Relaxed structures from a DFT study of S on O's site in YOF (R-3m)

They can include metastable forms and reference structures, such as a clean host or a free molecule. Learned potentials proposed many of the starting structures, and made any amorphous part.

A periodic cell (F22O21SY22, charge -3, net moment 1 μB), relaxed in HSE06:
66
Lattice="7.5924 -6.5752 0 -7.5924 -2.1917 6.2998 -1.8981 -7.6711 -6.2998" pbc="T T T"
F 0.107 -9.041 -5.746
Y 3.503 -12.922 -4.544
Y 1.832 -9.906 -4.533
S -1.854 -7.555 -4.362
O 1.962 -7.77 -4.079
O -0.099 -11.017 -4
O 3.788 -10.822 -4.008
O -1.914 -9.837 -2.364
O 5.682 -9.873 -2.301
O -5.671 -9.826 -2.314
O 1.823 -9.773 -2.296
O -3.773 -6.566 -2.273
O -0.068 -13.211 -2.239
O -0.065 -6.594 -2.223
Y 0.023 -10.958 -1.766
Y 3.726 -10.932 -1.77
Y -5.684 -7.592 -1.809
Y 1.911 -7.544 -1.802
Y 0.108 -4.411 -1.822
Y -3.781 -10.96 -1.74
Y -1.908 -7.675 -1.701
Y 5.735 -7.718 -1.711
F -5.556 -12.044 -0.752
F -1.874 -11.886 -0.765
F 1.87 -12.002 -0.672
F -3.774 -8.768 -0.71
F -0.05 -8.771 -0.671
F 3.703 -8.813 -0.736
F -1.935 -5.468 -0.666
F -0.012 -2.255 -0.702
F -7.519 -8.751 -0.581
F 1.916 -5.483 -0.609
F -2.041 -13.926 0.532
F 5.571 -7.902 0.589
F -5.553 -7.573 0.557
F 0.005 -4.465 0.645
F 3.7 -4.309 0.587
F -3.749 -10.901 0.659
F 0.017 -10.905 0.673
F -1.888 -7.675 0.687
F 1.874 -7.692 0.662
F -3.82 -4.377 0.677
Y -1.924 -11.972 1.725
Y 0.023 -8.783 1.745
Y 3.784 -8.816 1.712
Y -1.847 -5.515 1.734
Y -0.038 -2.397 1.67
Y -3.827 -8.71 1.812
Y -7.205 -8.517 1.816
Y -5.647 -5.523 1.82
Y 1.914 -5.503 1.801
O 3.754 -6.662 2.224
O -7.648 -6.417 2.234
O -1.861 -9.816 2.311
O 1.9 -9.845 2.311
O 0.02 -6.61 2.298
O -3.669 -6.506 2.254
O -1.921 -3.367 2.3
O -1.854 -5.511 4.007
O -3.673 -8.825 4.052
O 0.026 -8.76 4.053
O -5.652 -5.332 4.068
Y -3.882 -6.63 4.475
Y -0.038 -6.593 4.617
Y -5.648 -3.226 4.602
F -1.953 -7.702 5.679

A periodic cell (F22O21SY22, charge -4), relaxed in HSE06:
66
Lattice="7.5924 -6.5752 0 -7.5924 -2.1917 6.2998 -1.8981 -7.6711 -6.2998" pbc="T T T"
F 0.195 -8.935 -5.772
Y 3.589 -13.029 -4.635
Y 1.898 -9.839 -4.603
S -1.826 -7.697 -4.331
O 0.123 -10.993 -4.055
O 1.974 -7.741 -4.062
O 3.751 -10.929 -4
O 5.676 -9.886 -2.288
O -5.69 -9.836 -2.324
O -1.908 -9.773 -2.258
O 1.851 -9.84 -2.329
O -3.835 -6.546 -2.33
O 0.08 -13.233 -2.212
O -0.082 -6.587 -2.217
Y -3.701 -11.063 -1.826
Y -0.079 -11.001 -1.806
Y -5.655 -7.691 -1.773
Y 1.901 -7.572 -1.801
Y 0.121 -4.413 -1.834
Y 3.743 -10.929 -1.732
Y -1.93 -7.652 -1.674
Y 5.753 -7.701 -1.692
F -5.546 -12.053 -0.76
F 3.694 -8.81 -0.755
F -1.893 -11.957 -0.663
F 1.884 -12.016 -0.712
F -3.802 -8.762 -0.687
F -0.009 -8.758 -0.676
F -1.997 -5.491 -0.653
F -7.514 -8.739 -0.581
F 1.921 -5.497 -0.604
F -0.03 -2.263 -0.628
F -0.007 -4.52 0.541
F -2.011 -14.015 0.57
F -0.005 -10.938 0.647
F 5.466 -7.761 0.588
F -5.57 -7.574 0.58
F 3.77 -4.338 0.605
F -3.755 -10.928 0.679
F -1.901 -7.709 0.688
F 1.886 -7.691 0.662
F -3.875 -4.348 0.652
Y -1.949 -12.014 1.746
Y 0.006 -8.851 1.737
Y 3.735 -8.757 1.711
Y -3.82 -8.683 1.826
Y -7.24 -8.53 1.813
Y -5.634 -5.526 1.81
Y -1.772 -5.477 1.81
Y 1.753 -5.485 1.842
Y -0.011 -2.597 1.799
O -3.671 -6.492 2.25
O -7.661 -6.422 2.227
O -2.055 -3.303 2.237
O -1.88 -9.857 2.322
O 1.887 -9.863 2.304
O 0 -6.76 2.272
O 3.733 -6.543 2.27
O -3.676 -8.831 4.058
O 0.027 -8.778 4.061
O -1.97 -5.606 4.057
O -5.674 -5.327 4.072
Y -3.91 -6.641 4.493
Y -0.018 -6.478 4.54
Y -5.662 -3.217 4.609
F -1.907 -7.714 5.652

A periodic cell (F22O21SY22, charge +1, net moment 1 μB), relaxed in HSE06:
66
Lattice="7.5924 -6.5752 0 -7.5924 -2.1917 6.2998 -1.8981 -7.6711 -6.2998" pbc="T T T"
F 0.113 -8.878 -5.709
Y 3.574 -12.973 -4.573
Y 1.848 -9.806 -4.571
S -1.908 -7.811 -4.113
O -0.042 -11.054 -4.01
O 3.739 -10.885 -4.003
O 1.931 -7.617 -4.002
O -1.903 -9.669 -2.444
O 0.002 -13.169 -2.262
O 5.692 -9.876 -2.313
O -5.665 -9.834 -2.307
O 1.829 -9.828 -2.335
O -3.823 -6.519 -2.281
O 0 -6.531 -2.288
Y 0.014 -10.945 -1.762
Y 0.019 -4.37 -1.788
Y -3.818 -10.953 -1.741
Y 3.763 -10.91 -1.74
Y -5.68 -7.654 -1.744
Y 1.887 -7.653 -1.726
Y 5.689 -7.684 -1.715
Y -1.903 -7.54 -1.507
F -1.897 -11.893 -0.767
F -5.615 -12.047 -0.748
F 1.876 -11.991 -0.703
F -3.738 -8.759 -0.67
F 3.699 -8.805 -0.737
F -0.052 -8.743 -0.662
F 1.926 -5.491 -0.692
F -1.947 -5.448 -0.651
F 0.021 -2.279 -0.702
F -7.547 -8.76 -0.633
F 5.594 -7.896 0.584
F -0.014 -4.58 0.628
F -1.901 -14.148 0.687
F -3.797 -10.936 0.699
F 0.006 -10.935 0.693
F 1.886 -7.688 0.698
F -5.607 -7.609 0.654
F -3.799 -4.377 0.71
F 3.725 -4.316 0.68
F -1.891 -7.66 0.76
Y -0.025 -2.562 1.552
Y -1.901 -12.025 1.74
Y 3.814 -8.776 1.733
Y -7.373 -8.611 1.703
Y -5.655 -5.417 1.742
Y -3.751 -8.78 1.781
Y 0.025 -8.794 1.792
Y -1.924 -5.55 1.815
Y 1.866 -5.563 1.766
O -1.877 -9.862 2.313
O 1.919 -9.844 2.317
O -3.802 -6.588 2.324
O -0.003 -6.617 2.349
O 3.776 -6.562 2.282
O -7.539 -6.518 2.274
O -1.89 -3.393 2.321
O -3.779 -8.778 4.022
O -5.671 -5.467 4.005
O 0.011 -8.788 4.063
O -1.878 -5.518 4.051
Y -3.803 -6.583 4.571
Y 0.008 -6.597 4.604
Y -5.66 -3.286 4.578
F -1.923 -7.7 5.699

A periodic cell (F22O21SY22, charge +6), relaxed in DD-RSH-CAM:
66
Lattice="7.5924 -6.5752 0 -7.5924 -2.1917 6.2998 -1.8981 -7.6711 -6.2998" pbc="T T T"
F -0.217 -8.634 -5.46
Y 3.353 -12.94 -5.157
Y 1.817 -9.759 -4.443
O 1.995 -14.165 -3.974
O 3.64 -11.12 -4.042
O 1.792 -7.606 -3.851
O -0.071 -10.918 -3.806
S -2.626 -7.23 -3.331
O -1.362 -6.47 -3.115
O -2.207 -8.629 -3.027
O 5.692 -9.909 -2.394
O 0.074 -13.21 -2.195
O -5.609 -9.855 -2.245
O 2.039 -9.892 -2.223
O -3.462 -6.815 -2.14
Y -5.687 -7.741 -1.751
Y 5.759 -7.688 -1.79
Y -0.017 -4.271 -1.849
Y 3.893 -10.923 -1.718
Y 0.274 -11.121 -1.596
Y -3.885 -11.014 -1.586
Y 2.151 -7.822 -1.615
F 0.477 -6.406 -1.317
Y -1.526 -7.562 -0.981
F 2.13 -12.168 -0.774
F -1.826 -11.683 -0.825
F -0.008 -2.273 -0.764
F 0.045 -8.943 -0.702
F -7.505 -8.783 -0.728
F -5.737 -12.024 -0.566
F -3.233 -8.964 -0.575
F 3.976 -8.782 -0.645
F -1.837 -5.45 -0.55
F 3.306 -4.615 0.341
F -1.935 -14.281 0.602
F -5.484 -7.815 0.563
F 0.227 -4.452 0.593
F 0.161 -11.019 0.716
F 1.993 -7.586 0.687
F 5.906 -7.526 0.689
F -3.702 -4.322 0.736
F -3.863 -11.008 0.841
F -1.767 -7.661 1.073
Y -7.366 -8.618 1.462
Y 0.039 -2.417 1.475
Y -1.885 -12.074 1.695
Y -5.581 -5.425 1.742
Y -3.74 -8.826 1.823
Y 3.916 -8.763 1.792
Y 0.126 -8.834 1.888
Y 1.858 -5.515 1.903
Y -1.856 -5.428 1.872
O -7.464 -6.603 2.236
O -1.822 -9.926 2.304
O -3.75 -6.574 2.256
O 2.034 -9.845 2.354
O 0.046 -6.568 2.381
O -1.729 -3.266 2.401
O -5.676 -5.517 4.02
O -3.794 -8.768 4.054
O 0.078 -8.801 4.054
O -1.891 -5.429 4.086
Y -3.762 -6.523 4.409
Y 0.031 -6.608 4.558
Y -5.634 -3.308 4.57
F -1.916 -7.65 5.358

A periodic cell (F22O21SY22, charge +5, net moment 1 μB), relaxed in DD-RSH-CAM:
66
Lattice="7.5924 -6.5752 0 -7.5924 -2.1917 6.2998 -1.8981 -7.6711 -6.2998" pbc="T T T"
F -0.085 -8.752 -5.558
Y 3.393 -12.957 -4.785
Y 1.806 -9.758 -4.481
O 3.667 -10.954 -4.09
O 1.822 -7.583 -3.874
O -0.075 -10.97 -3.829
S -2.003 -7.498 -3.85
O -2.007 -8.773 -3.076
O -1.082 -6.574 -3.129
O 5.691 -9.898 -2.401
O -5.608 -9.878 -2.271
O -3.634 -6.639 -2.347
O 0.074 -13.205 -2.171
O 1.983 -9.895 -2.249
O 3.779 -6.574 -2.173
Y -0.011 -4.275 -1.871
Y 3.867 -10.982 -1.789
Y -5.574 -7.71 -1.79
Y 5.72 -7.681 -1.72
Y 0.229 -11.085 -1.599
Y -3.9 -11.043 -1.599
Y 2.07 -7.834 -1.609
F 0.548 -6.313 -1.274
Y -1.877 -7.476 -1.137
F -1.851 -11.646 -0.814
F -0.175 -8.858 -0.849
F -0.036 -2.284 -0.767
F 2.056 -12.087 -0.695
F -3.47 -8.896 -0.699
F -7.471 -8.799 -0.748
F -5.694 -12.041 -0.6
F 3.917 -8.803 -0.635
F -1.875 -5.391 -0.576
F 3.422 -4.529 0.527
F -5.416 -7.724 0.564
F 0.233 -4.521 0.572
F -1.816 -14.191 0.655
F 0.116 -10.927 0.727
F 1.898 -7.654 0.681
F -3.859 -10.918 0.8
F 5.853 -7.657 0.8
F -3.701 -4.351 0.803
F -1.836 -7.657 0.968
Y -7.248 -8.543 1.392
Y 0.058 -2.539 1.433
Y -1.897 -12.015 1.698
Y -5.561 -5.397 1.768
Y -3.69 -2.225 1.785
Y -3.749 -8.8 1.89
Y 0.072 -8.806 1.867
Y 1.839 -5.552 1.926
Y -1.874 -5.488 1.903
O -7.425 -6.555 2.222
O 3.773 -6.579 2.304
O -1.863 -9.876 2.355
O 1.987 -9.836 2.363
O -3.751 -6.584 2.352
O 0.011 -6.595 2.417
O -1.702 -3.338 2.42
O 0.035 -8.798 4.083
O -5.658 -5.513 4.073
O -1.879 -5.491 4.129
Y -3.746 -6.544 4.543
Y 0.028 -6.631 4.615
Y -5.639 -3.296 4.572
F -1.92 -7.661 5.642

A periodic cell (F22O21SY22, charge +4), relaxed in DD-RSH-CAM:
66
Lattice="7.5924 -6.5752 0 -7.5924 -2.1917 6.2998 -1.8981 -7.6711 -6.2998" pbc="T T T"
F -0.264 -8.558 -5.32
Y 3.437 -12.93 -4.94
Y -1.882 -10.044 -4.514
Y 1.834 -9.729 -4.491
O 3.688 -10.971 -4.058
O 1.907 -14.15 -3.99
O 0.043 -10.977 -3.973
O 1.845 -7.537 -3.882
S -2.138 -7.304 -3.546
O -0.839 -6.788 -2.837
O -3.336 -6.801 -2.638
O -0.011 -13.188 -2.275
O -5.638 -9.865 -2.306
O 5.682 -9.882 -2.326
O -1.83 -9.944 -2.165
O 1.965 -9.849 -2.248
Y 3.859 -10.908 -1.754
Y -5.734 -7.736 -1.8
Y -3.803 -11.01 -1.684
Y 0.08 -11.049 -1.722
Y 5.779 -7.673 -1.746
Y -0.022 -4.241 -1.749
Y 2.123 -7.767 -1.621
Y -1.85 -8.023 -1.156
F 1.438 -5.748 -1.058
F 2.172 -12.207 -0.991
F -7.476 -8.781 -0.741
F 3.932 -8.766 -0.654
F -1.875 -5.656 -0.65
F 0.003 -2.226 -0.666
F -1.91 -12.069 -0.639
F -5.783 -11.957 -0.553
F -3.819 -8.729 -0.618
F 0.134 -8.622 -0.606
F 3.499 -4.497 0.449
F -1.842 -14.251 0.602
F 0.155 -10.972 0.604
F -5.628 -7.572 0.617
F 2.026 -7.624 0.728
F -3.781 -4.37 0.656
F 0.027 -4.384 0.704
F -3.824 -10.897 0.772
F 5.859 -7.523 0.838
F -1.881 -7.754 0.948
Y -7.36 -8.54 1.458
Y -1.896 -12.053 1.702
Y 0.091 -8.784 1.848
Y 3.861 -8.76 1.768
Y -1.909 -5.473 1.767
Y 1.826 -5.51 1.787
Y -5.636 -5.414 1.753
Y -3.766 -8.796 1.86
O -1.815 -9.915 2.321
O 1.975 -9.837 2.335
O -3.806 -6.579 2.284
O -0.016 -6.58 2.32
O -7.533 -6.543 2.306
O -1.866 -3.306 2.329
O -1.95 -5.46 4.029
O -5.697 -5.444 4.009
O -3.725 -8.782 4.058
O 0.054 -8.763 4.055
Y -3.825 -6.545 4.47
Y -0.028 -6.55 4.554
Y -5.652 -3.283 4.56
F -1.926 -7.63 5.52

A periodic cell (F22O21SY22, charge +3, net moment 1 μB), relaxed in DD-RSH-CAM:
66
Lattice="7.5924 -6.5752 0 -7.5924 -2.1917 6.2998 -1.8981 -7.6711 -6.2998" pbc="T T T"
F -0.089 -8.833 -5.536
Y 3.438 -12.888 -4.71
Y 1.778 -9.799 -4.511
O 3.689 -10.872 -4.01
S -2.021 -7.615 -4.017
O 1.932 -7.644 -3.992
O -0.156 -11.048 -3.875
O -1.836 -8.853 -3.063
O 5.711 -9.899 -2.358
O -3.638 -6.597 -2.426
O -5.694 -9.859 -2.294
O 1.864 -9.854 -2.289
O 0.02 -6.562 -2.26
O 0.057 -13.25 -2.214
Y 3.821 -10.888 -1.77
Y -5.63 -7.729 -1.781
Y 0.05 -4.388 -1.817
Y 0.178 -11.093 -1.661
Y 1.912 -7.674 -1.708
Y 5.677 -7.71 -1.737
Y -3.958 -11.06 -1.624
Y -1.792 -7.436 -1.325
F -1.884 -11.681 -0.919
F 2.046 -12.09 -0.772
F -3.526 -8.873 -0.795
F 0.029 -2.299 -0.763
F -5.75 -11.997 -0.654
F -0.2 -8.9 -0.708
F 3.737 -8.824 -0.728
F 1.922 -5.519 -0.702
F -7.552 -8.803 -0.611
F -1.964 -5.39 -0.608
F 5.656 -7.977 0.589
F -5.519 -7.707 0.586
F -0.009 -4.565 0.634
F -1.968 -14.173 0.684
F -3.818 -10.969 0.708
F 0.089 -11.02 0.682
F 1.814 -7.717 0.677
F 3.59 -4.264 0.693
F -1.87 -7.623 0.846
F -3.764 -4.353 0.795
Y -0.042 -2.548 1.443
Y -1.894 -12.037 1.732
Y 3.822 -8.795 1.744
Y -7.308 -8.609 1.671
Y -3.738 -8.809 1.784
Y 0.031 -8.81 1.809
Y 1.822 -5.562 1.795
Y -5.618 -5.428 1.758
Y -1.925 -5.516 1.904
O -7.509 -6.554 2.25
O -1.859 -9.895 2.291
O 1.915 -9.849 2.339
O -3.796 -6.61 2.34
O 3.765 -6.568 2.254
O -0.016 -6.607 2.398
O -1.799 -3.354 2.451
O -3.784 -8.818 4.002
O -5.671 -5.473 3.995
O -0.015 -8.789 4.071
O -1.936 -5.549 4.14
Y -3.857 -6.638 4.565
Y 0.008 -6.633 4.613
Y -5.701 -3.291 4.575
F -1.996 -7.743 5.695

A periodic cell (F22O21SY22, charge +2), relaxed in DD-RSH-CAM:
66
Lattice="7.5924 -6.5752 0 -7.5924 -2.1917 6.2998 -1.8981 -7.6711 -6.2998" pbc="T T T"
F 0.061 -9.043 -5.692
Y 3.495 -12.922 -4.557
Y 1.82 -9.824 -4.519
S -1.914 -7.693 -4.225
O 3.73 -10.869 -3.977
O 1.933 -7.642 -4.004
O -0.131 -11.07 -3.873
O -1.905 -8.885 -3.083
O -5.695 -9.868 -2.286
O 5.7 -9.877 -2.334
O 1.858 -9.842 -2.299
O -3.829 -6.518 -2.272
O 0.01 -6.533 -2.286
O 0.04 -13.242 -2.194
Y 0.04 -4.377 -1.8
Y -3.938 -11.057 -1.659
Y 0.152 -11.054 -1.666
Y 3.79 -10.895 -1.725
Y -5.647 -7.71 -1.744
Y 1.885 -7.665 -1.715
Y 5.671 -7.697 -1.714
Y -1.897 -7.415 -1.458
F -1.891 -11.613 -0.946
F -3.562 -8.887 -0.774
F -0.224 -8.869 -0.756
F 0.011 -2.291 -0.773
F -5.656 -12.077 -0.727
F 1.933 -12.002 -0.659
F 3.693 -8.809 -0.718
F 1.936 -5.517 -0.684
F -7.55 -8.835 -0.579
F -1.938 -5.374 -0.638
F -1.915 -14.078 0.64
F 5.62 -8.043 0.579
F -5.52 -7.67 0.604
F 0.01 -4.575 0.63
F -3.818 -10.983 0.715
F 0.027 -10.971 0.713
F 1.803 -7.721 0.67
F 3.649 -4.292 0.733
F -1.887 -7.61 0.769
F -3.755 -4.363 0.782
Y -0.014 -2.546 1.449
Y -7.3 -8.57 1.699
Y -1.899 -12.017 1.761
Y -3.737 -8.794 1.778
Y 0.019 -8.805 1.789
Y 3.824 -8.803 1.756
Y 1.843 -5.566 1.802
Y -5.619 -5.418 1.765
Y -1.906 -5.537 1.88
O -1.878 -9.863 2.305
O 1.911 -9.852 2.328
O -3.787 -6.605 2.349
O 3.761 -6.597 2.275
O -7.509 -6.513 2.27
O -0.003 -6.622 2.381
O -1.805 -3.386 2.434
O -3.791 -8.809 4.01
O -5.661 -5.482 4.012
O -0.009 -8.795 4.063
O -1.893 -5.576 4.118
Y 0.011 -6.651 4.618
Y -3.825 -6.632 4.593
Y -5.69 -3.305 4.583
F -1.971 -7.756 5.757

A periodic cell (F22O21SY22), relaxed in DD-RSH-CAM:
66
Lattice="7.5924 -6.5752 0 -7.5924 -2.1917 6.2998 -1.8981 -7.6711 -6.2998" pbc="T T T"
F 0.185 -8.898 -5.723
Y 3.545 -12.966 -4.576
Y 1.853 -9.807 -4.555
S -1.899 -7.657 -4.297
O -0.022 -11.048 -4
O 3.739 -10.882 -3.994
O 1.96 -7.617 -4.001
O -0.011 -13.176 -2.27
O -1.906 -9.873 -2.319
O 5.692 -9.88 -2.296
O -5.675 -9.84 -2.302
O 1.829 -9.836 -2.327
O -3.858 -6.533 -2.296
O 0.037 -6.534 -2.295
Y 0.01 -4.378 -1.75
Y -3.784 -10.972 -1.726
Y -0.025 -10.957 -1.738
Y 3.764 -10.935 -1.735
Y -5.69 -7.662 -1.746
Y -1.903 -7.663 -1.67
Y 1.896 -7.662 -1.726
Y 5.701 -7.69 -1.693
F -5.59 -12.073 -0.754
F 3.687 -8.823 -0.75
F 1.874 -12 -0.685
F -1.9 -11.944 -0.727
F -3.762 -8.753 -0.69
F -0.036 -8.738 -0.682
F -1.932 -5.51 -0.691
F 1.915 -5.491 -0.676
F 0.018 -2.271 -0.663
F -7.53 -8.753 -0.632
F -1.891 -13.99 0.596
F 5.531 -7.907 0.582
F -3.782 -10.925 0.708
F 0.004 -10.923 0.703
F -1.897 -7.682 0.724
F 1.883 -7.694 0.698
F -5.596 -7.598 0.657
F -0.03 -4.511 0.669
F -3.8 -4.388 0.701
F 3.716 -4.314 0.67
Y -1.898 -12.029 1.742
Y 3.804 -8.781 1.748
Y -7.34 -8.585 1.712
Y -0.03 -2.485 1.708
Y -3.73 -8.775 1.772
Y 0.018 -8.786 1.783
Y -1.918 -5.552 1.778
Y 1.851 -5.546 1.763
Y -5.656 -5.415 1.754
O -1.872 -9.857 2.325
O 1.911 -9.851 2.321
O -3.798 -6.584 2.32
O -0.007 -6.617 2.325
O 3.747 -6.562 2.28
O -7.53 -6.499 2.298
O -1.922 -3.396 2.325
O -3.769 -8.772 4.025
O -5.67 -5.47 4.019
O -1.869 -5.536 4.022
O 0.015 -8.785 4.059
Y -3.792 -6.577 4.566
Y 0.005 -6.591 4.615
Y -5.664 -3.291 4.601
F -1.937 -7.686 5.69

A periodic cell (F22O21SY22, charge -1, net moment 1 μB), relaxed in DD-RSH-CAM:
66
Lattice="7.5924 -6.5752 0 -7.5924 -2.1917 6.2998 -1.8981 -7.6711 -6.2998" pbc="T T T"
F 0.167 -8.983 -5.751
Y 3.572 -12.982 -4.592
Y 1.847 -9.842 -4.559
S -1.836 -7.622 -4.323
O -0.029 -11.059 -3.991
O 3.725 -10.901 -3.985
O 1.969 -7.719 -4.023
O -0.011 -13.184 -2.266
O -1.907 -9.869 -2.33
O 5.671 -9.882 -2.288
O -5.676 -9.842 -2.305
O 1.827 -9.846 -2.315
O -3.855 -6.545 -2.303
O -0.029 -6.57 -2.229
Y -5.691 -7.665 -1.753
Y 1.901 -7.619 -1.756
Y 0.056 -4.394 -1.782
Y -3.78 -10.979 -1.73
Y -0.017 -10.949 -1.728
Y 3.757 -10.935 -1.728
Y -1.911 -7.667 -1.67
Y 5.714 -7.706 -1.694
F -5.563 -12.085 -0.754
F 1.871 -12.01 -0.69
F -1.891 -11.931 -0.742
F -3.768 -8.769 -0.7
F -0.038 -8.756 -0.67
F 3.685 -8.82 -0.733
F -1.958 -5.503 -0.67
F -0.009 -2.272 -0.666
F -7.522 -8.741 -0.602
F 1.919 -5.487 -0.634
F -1.994 -13.963 0.567
F 5.532 -7.877 0.6
F -5.566 -7.589 0.603
F -3.774 -10.931 0.692
F 0 -10.913 0.688
F -1.898 -7.686 0.715
F 1.883 -7.691 0.698
F -0.017 -4.498 0.667
F -3.814 -4.376 0.702
F 3.723 -4.336 0.671
Y -1.932 -12.014 1.741
Y 3.792 -8.792 1.737
Y -0.019 -2.462 1.701
Y 0.013 -8.798 1.774
Y -3.777 -8.743 1.811
Y -7.245 -8.534 1.794
Y -5.656 -5.466 1.795
Y -1.888 -5.536 1.766
Y 1.855 -5.55 1.769
O 1.905 -9.851 2.318
O -1.876 -9.848 2.328
O 0.003 -6.622 2.318
O 3.75 -6.566 2.276
O -3.726 -6.539 2.302
O -7.617 -6.436 2.273
O -1.916 -3.379 2.314
O -3.721 -8.8 4.049
O -1.855 -5.528 4.019
O -5.664 -5.397 4.047
O 0.018 -8.778 4.062
Y -3.831 -6.599 4.532
Y -0.004 -6.591 4.621
Y -5.665 -3.266 4.607
F -1.94 -7.693 5.677

A periodic cell (F22O21SY22, charge -2), relaxed in DD-RSH-CAM:
66
Lattice="7.5924 -6.5752 0 -7.5924 -2.1917 6.2998 -1.8981 -7.6711 -6.2998" pbc="T T T"
F 0.115 -9.081 -5.769
Y 3.583 -12.983 -4.619
Y 1.847 -9.856 -4.571
S -1.797 -7.594 -4.339
O 1.962 -7.758 -4.069
O -0.029 -11.065 -3.98
O 3.715 -10.905 -3.989
O -0.011 -13.187 -2.263
O -1.901 -9.854 -2.347
O 5.658 -9.88 -2.303
O -5.67 -9.828 -2.317
O 1.831 -9.836 -2.323
O -3.851 -6.544 -2.32
O -0.071 -6.586 -2.194
Y -5.687 -7.653 -1.765
Y 1.909 -7.55 -1.798
Y 0.116 -4.407 -1.82
Y -3.778 -10.972 -1.743
Y -0.005 -10.931 -1.725
Y 3.758 -10.921 -1.735
Y -1.918 -7.662 -1.675
Y 5.728 -7.713 -1.705
F -5.548 -12.062 -0.753
F -1.876 -11.913 -0.761
F 1.874 -12.006 -0.711
F -3.774 -8.767 -0.715
F -0.045 -8.765 -0.671
F 3.7 -8.813 -0.727
F -1.981 -5.491 -0.66
F -0.049 -2.264 -0.674
F -7.512 -8.738 -0.587
F 1.923 -5.477 -0.595
F -2.077 -13.939 0.541
F 5.526 -7.811 0.61
F -5.55 -7.569 0.569
F -3.759 -10.929 0.671
F 0.005 -10.9 0.672
F -1.893 -7.68 0.701
F 1.884 -7.681 0.685
F -0.001 -4.48 0.659
F -3.824 -4.355 0.694
F 3.723 -4.332 0.661
Y -1.95 -11.994 1.739
Y 3.784 -8.787 1.718
Y -1.867 -5.51 1.746
Y 0.003 -2.434 1.685
Y 0.011 -8.797 1.758
Y -3.818 -8.699 1.834
Y -7.197 -8.494 1.832
Y -5.65 -5.505 1.824
Y 1.86 -5.546 1.772
O -7.658 -6.404 2.238
O -1.867 -9.836 2.321
O 1.903 -9.829 2.313
O 0.009 -6.614 2.305
O 3.749 -6.558 2.269
O -3.675 -6.497 2.272
O -1.909 -3.347 2.289
O -1.841 -5.498 4
O -3.676 -8.822 4.062
O 0.022 -8.757 4.058
O -5.662 -5.323 4.07
Y -3.889 -6.623 4.488
Y -0.022 -6.578 4.612
Y -5.663 -3.229 4.6
F -1.942 -7.68 5.653

A periodic cell (F22O21SY22, charge -3, net moment 1 μB), relaxed in DD-RSH-CAM:
66
Lattice="7.5924 -6.5752 0 -7.5924 -2.1917 6.2998 -1.8981 -7.6711 -6.2998" pbc="T T T"
F 0.117 -9.065 -5.762
Y 3.492 -12.91 -4.542
Y 1.827 -9.904 -4.532
S -1.852 -7.549 -4.371
O 1.964 -7.768 -4.079
O -0.108 -11.021 -4
O 3.785 -10.815 -4.009
O -1.917 -9.834 -2.364
O 5.678 -9.872 -2.304
O -5.668 -9.827 -2.316
O 1.815 -9.77 -2.298
O -3.774 -6.565 -2.268
O -0.069 -13.215 -2.241
O -0.064 -6.592 -2.216
Y 0.021 -10.957 -1.765
Y 3.721 -10.93 -1.77
Y -5.684 -7.591 -1.808
Y 1.912 -7.543 -1.799
Y 0.111 -4.411 -1.821
Y -3.778 -10.959 -1.739
Y -1.907 -7.673 -1.685
Y 5.735 -7.721 -1.709
F -5.547 -12.041 -0.758
F -1.873 -11.876 -0.774
F 1.867 -12.002 -0.672
F -3.77 -8.765 -0.711
F -0.059 -8.771 -0.665
F 3.697 -8.82 -0.739
F -1.939 -5.472 -0.657
F -0.014 -2.264 -0.703
F -7.51 -8.753 -0.587
F 1.917 -5.483 -0.601
F -2.05 -13.901 0.513
F 5.563 -7.928 0.576
F -5.556 -7.574 0.557
F 3.702 -4.307 0.587
F -3.74 -10.898 0.655
F 0.013 -10.899 0.674
F -1.886 -7.673 0.693
F 1.873 -7.694 0.666
F 0.002 -4.465 0.653
F -3.822 -4.373 0.679
Y -1.923 -11.973 1.72
Y 0.025 -8.785 1.747
Y 3.786 -8.816 1.709
Y -1.848 -5.517 1.737
Y -0.041 -2.405 1.666
Y -3.822 -8.71 1.816
Y -7.199 -8.514 1.817
Y -5.643 -5.519 1.82
Y 1.913 -5.504 1.803
O 3.754 -6.662 2.223
O -7.645 -6.415 2.235
O -1.856 -9.819 2.314
O 1.903 -9.841 2.312
O 0.02 -6.611 2.296
O -3.665 -6.505 2.258
O -1.917 -3.371 2.3
O -1.848 -5.51 4.006
O -3.67 -8.828 4.052
O 0.028 -8.762 4.055
O -5.649 -5.33 4.065
Y -3.883 -6.633 4.477
Y -0.039 -6.594 4.617
Y -5.644 -3.228 4.603
F -1.955 -7.701 5.682
